Relaxed structures: La2YBiO4Te2

A uniaxial stress strained La2YBiO4Te2 along [010]. Positive strain is tensile. Indices refer to the conventional cell of the ordered crystal (Amm2). On the tetragonal axes of the simpler crystal in which Y and Bi aren't told apart, [010] is of the type <110>. The atoms and the rest of the lattice relaxed, so that the only stress is the imposed one.

La2YBiO4Te2 (Amm2), relaxed in r2SCAN (VASP):
{"group": "Amm2", "cell": {"a": 5.725, "b": 5.726, "c": 12.85}, "sites": [["Bi", "2b", 0.5, 0, 0.8117], ["La", "2a", 0, 0, 0.9972], ["La", "2b", 0.5, 0, 0.4978], ["O", "8f", 0.2482, 0.2482, 0.3995], ["Te", "2a", 0, 0, 0.655], ["Te", "2b", 0.5, 0, 0.156], ["Y", "2a", 0, 0, 0.3185]]}

La2YBiO4Te2 (Amm2), -1% uniaxial strain along [010], relaxed in r2SCAN (VASP):
{"group": "Amm2", "cell": {"a": 5.74, "b": 5.669, "c": 12.888}, "sites": [["Bi", "2b", 0.5, 0, 0.1885], ["La", "2a", 0, 0, 0.0023], ["La", "2b", 0.5, 0, 0.502], ["O", "8f", 0.2482, 0.2484, 0.6005], ["Te", "2a", 0, 0, 0.3448], ["Te", "2b", 0.5, 0, 0.8441], ["Y", "2a", 0, 0, 0.6818]]}

La2YBiO4Te2 (Amm2), -1% uniaxial strain along [010], relaxed in PBEsol (VASP):
{"group": "Amm2", "cell": {"a": 5.688, "b": 5.62, "c": 12.703}, "sites": [["Bi", "2b", 0.5, 0, 0.192], ["La", "2a", 0, 0, 0.0017], ["La", "2b", 0.5, 0, 0.5021], ["O", "8f", 0.2475, 0.2479, 0.6002], ["Te", "2a", 0, 0, 0.3438], ["Te", "2b", 0.5, 0, 0.8429], ["Y", "2a", 0, 0, 0.6823]]}

La2YBiO4Te2 (Amm2), -2% uniaxial strain along [010], relaxed in r2SCAN (VASP):
{"group": "Amm2", "cell": {"a": 5.755, "b": 5.612, "c": 12.928}, "sites": [["Bi", "2b", 0.5, 0, 0.1887], ["La", "2a", 0, 0, 0.0019], ["La", "2b", 0.5, 0, 0.502], ["O", "8f", 0.2481, 0.2486, 0.6005], ["Te", "2a", 0, 0, 0.3445], ["Te", "2b", 0.5, 0, 0.8442], ["Y", "2a", 0, 0, 0.6822]]}

La2YBiO4Te2 (Amm2), -2% uniaxial strain along [010], relaxed in PBEsol (VASP):
{"group": "Amm2", "cell": {"a": 5.702, "b": 5.563, "c": 12.746}, "sites": [["Bi", "2b", 0.5, 0, 0.1922], ["La", "2a", 0, 0, 0.0013], ["La", "2b", 0.5, 0, 0.5022], ["O", "8f", 0.2475, 0.2481, 0.6002], ["Te", "2a", 0, 0, 0.3435], ["Te", "2b", 0.5, 0, 0.843], ["Y", "2a", 0, 0, 0.6827]]}

La2YBiO4Te2 (Amm2), -3% uniaxial strain along [010], relaxed in r2SCAN (VASP):
{"group": "Amm2", "cell": {"a": 5.77, "b": 5.555, "c": 12.97}, "sites": [["Bi", "2b", 0.5, 0, 0.1889], ["La", "2a", 0, 0, 0.0015], ["La", "2b", 0.5, 0, 0.5021], ["O", "8f", 0.248, 0.2487, 0.6005], ["Te", "2a", 0, 0, 0.3442], ["Te", "2b", 0.5, 0, 0.8442], ["Y", "2a", 0, 0, 0.6825]]}

La2YBiO4Te2 (Amm2), -3% uniaxial strain along [010], relaxed in PBEsol (VASP):
{"group": "Amm2", "cell": {"a": 5.717, "b": 5.506, "c": 12.791}, "sites": [["Bi", "2b", 0.5, 0, 0.1924], ["La", "2a", 0, 0, 0.0009], ["La", "2b", 0.5, 0, 0.5022], ["O", "8f", 0.2474, 0.2483, 0.6002], ["Te", "2a", 0, 0, 0.3431], ["Te", "2b", 0.5, 0, 0.8431], ["Y", "2a", 0, 0, 0.683]]}

La2YBiO4Te2 (Amm2), -3% uniaxial strain along [010], other dimensions held, relaxed in r2SCAN (VASP):
{"group": "Amm2", "cell": {"a": 5.725, "b": 5.555, "c": 12.85}, "sites": [["Bi", "2b", 0.5, 0, 0.1898], ["La", "2a", 0, 0, 0.0009], ["La", "2b", 0.5, 0, 0.5011], ["O", "8f", 0.2483, 0.2488, 0.6007], ["Te", "2a", 0, 0, 0.344], ["Te", "2b", 0.5, 0, 0.8439], ["Y", "2a", 0, 0, 0.6834]]}

La2YBiO4Te2 (Amm2), -3% uniaxial strain along [010], other dimensions held, relaxed in PBEsol (VASP):
{"group": "Amm2", "cell": {"a": 5.675, "b": 5.506, "c": 12.659}, "sites": [["Bi", "2b", 0.5, 0, 0.1931], ["La", "2a", 0, 0, 0.0001], ["La", "2b", 0.5, 0, 0.501], ["O", "8f", 0.2477, 0.2484, 0.6004], ["Te", "2a", 0, 0, 0.3431], ["Te", "2b", 0.5, 0, 0.8429], ["Y", "2a", 0, 0, 0.6839]]}
